Relaxed structures: BeH2

In BeH2, a fraction x of the H atoms was replaced by F. Every composition used one cell of 6 atoms with 4 of these sites, and the atoms and the lattice relaxed.

BeH2 (I-42d), relaxed in optPBE-vdW (VASP):
{"group": "I-42d", "cell": {"a": 4.042, "c": 6.154}, "sites": [["Be", "4a", 0, 0, 0], ["H", "8d", 0.1628, 0.75, 0.125]]}

BeH2 (I-42d), relaxed in LDA (GPAW):
{"group": "I-42d", "cell": {"a": 3.868, "c": 5.817}, "sites": [["Be", "4a", 0, 0, 0], ["H", "8d", 0.1961, 0.75, 0.125]]}

BeH2 (I-42d), relaxed in B1WC (VASP):
{"group": "I-42d", "cell": {"a": 3.922, "c": 5.931}, "sites": [["Be", "4a", 0, 0, 0], ["H", "8d", 0.1853, 0.75, 0.125]]}

BeHF (I212121), relaxed in HSE06 (our DFT code) (doubtful: two programs disagree under PBEsol):
{"group": "I2_12_12_1", "cell": {"a": 4.181, "b": 4.648, "c": 6.785}, "sites": [["Be", "4c", 0, 0.25, 0.6206], ["F", "4a", 0.1235, 0, 0.75], ["H", "4b", 0.25, 0.3683, 0.5]]}

BeHF (I212121), relaxed in PBEsol (our DFT code) (doubtful: two programs disagree under PBEsol):
{"group": "I2_12_12_1", "cell": {"a": 4.084, "b": 4.562, "c": 6.786}, "sites": [["Be", "4c", 0, 0.25, 0.6201], ["F", "4a", 0.1409, 0, 0.75], ["H", "4b", 0.25, 0.3852, 0.5]]}

BeHF (I212121), relaxed in optPBE-vdW (VASP):
{"group": "I2_12_12_1", "cell": {"a": 4.051, "b": 4.53, "c": 6.865}, "sites": [["Be", "4c", 0, 0.25, 0.6186], ["F", "4a", 0.1501, 0, 0.75], ["H", "4b", 0.25, 0.3877, 0.5]]}

BeHF (I212121), relaxed in LDA (GPAW) (doubtful: it relaxed to a cell whose proportions differ from the given one's by over 8%):
{"group": "I2_12_12_1", "cell": {"a": 3.84, "b": 4.317, "c": 6.788}, "sites": [["Be", "4c", 0, 0.25, 0.6185], ["F", "4a", 0.1718, 0, 0.75], ["H", "4b", 0.25, 0.4137, 0.5]]}

BeHF (I212121), relaxed in B1WC (VASP):
{"group": "I2_12_12_1", "cell": {"a": 4.103, "b": 4.594, "c": 6.764}, "sites": [["Be", "4c", 0, 0.25, 0.62], ["F", "4a", 0.1329, 0, 0.75], ["H", "4b", 0.25, 0.3788, 0.5]]}

Be2HF3 (C2), relaxed in HSE06 (our DFT code):
{"group": "C2", "cell": {"a": 7.881, "b": 4.715, "c": 4.527, "beta": 119.37}, "sites": [["Be", "4c", 0.1221, 0.1268, 0.3769], ["F", "2a", 0, 0.2096, 0], ["F", "4c", 0.2322, 0.3904, 0.5853], ["H", "2b", 0, 0.0062, 0.5]]}

Be2HF3 (C2), relaxed in PBEsol (our DFT code):
{"group": "C2", "cell": {"a": 7.828, "b": 4.662, "c": 4.48, "beta": 118.77}, "sites": [["Be", "4c", 0.1217, 0.1269, 0.3767], ["F", "2a", 0, 0.2194, 0], ["F", "4c", 0.2303, 0.3918, 0.5949], ["H", "2b", 0, 0.9931, 0.5]]}

Be2HF3 (C2), relaxed in r2SCAN (our DFT code):
{"group": "C2", "cell": {"a": 7.818, "b": 4.579, "c": 4.399, "beta": 118.79}, "sites": [["Be", "4c", 0.1215, 0.1262, 0.3772], ["F", "2a", 0, 0.2342, 0], ["F", "4c", 0.2349, 0.3871, 0.6103], ["H", "2b", 0, 0.9892, 0.5]]}

BeF2 (I-42d), relaxed in PBEsol (our DFT code) (doubtful: two programs disagree under PBEsol):
{"group": "I-42d", "cell": {"a": 4.733, "c": 7.067}, "sites": [["Be", "4a", 0, 0, 0], ["F", "8d", 0.101, 0.75, 0.125]]}

BeF2 (I-42d), relaxed in r2SCAN (our DFT code) (doubtful: two programs disagree under PBEsol):
{"group": "I-42d", "cell": {"a": 4.617, "c": 7.038}, "sites": [["Be", "4a", 0, 0, 0], ["F", "8d", 0.116, 0.75, 0.125]]}

BeF2 (I-42d), relaxed in optPBE-vdW (VASP):
{"group": "I-42d", "cell": {"a": 4.526, "c": 7.154}, "sites": [["Be", "4a", 0, 0, 0], ["F", "8d", 0.1358, 0.75, 0.125]]}

BeF2 (I-42d), relaxed in B1WC (VASP):
{"group": "I-42d", "cell": {"a": 4.765, "c": 7.055}, "sites": [["Be", "4a", 0, 0, 0], ["F", "8d", 0.091, 0.75, 0.125]]}
